Relaxed structures: Ba2TiZrO6

In Ba2TiZrO6, one Zr atom in 4 was replaced by Sb or Bi. All runs used one cell of 40 atoms, in which the atoms and the lattice relaxed.

Sb substituting for Zr in Ba2TiZrO6 (Fm-3m), 1 in 4, spin-polarized, relaxed in PBEsol (VASP):
{"group": "Pm-3m", "cell": {"a": 8.162}, "sites": [["Ba", "8g", 0.2512, 0.2512, 0.2512], ["O", "6e", 0, 0, 0.2533], ["O", "6f", 0.2565, 0.5, 0.5], ["O", "12h", 0, 0.2421, 0.5], ["Sb", "1a", 0, 0, 0], ["Ti", "1b", 0.5, 0.5, 0.5], ["Ti", "3d", 0, 0, 0.5], ["Zr", "3c", 0, 0.5, 0.5]]}

Bi substituting for Zr in Ba2TiZrO6 (Fm-3m), 1 in 4, spin-polarized, relaxed in PBEsol (VASP):
{"group": "Pm-3m", "cell": {"a": 8.211}, "sites": [["Ba", "8g", 0.2517, 0.2517, 0.2517], ["Bi", "1a", 0, 0, 0], ["O", "6e", 0, 0, 0.2661], ["O", "6f", 0.2577, 0.5, 0.5], ["O", "12h", 0, 0.2439, 0.5], ["Ti", "1b", 0.5, 0.5, 0.5], ["Ti", "3d", 0, 0, 0.5], ["Zr", "3c", 0, 0.5, 0.5]]}
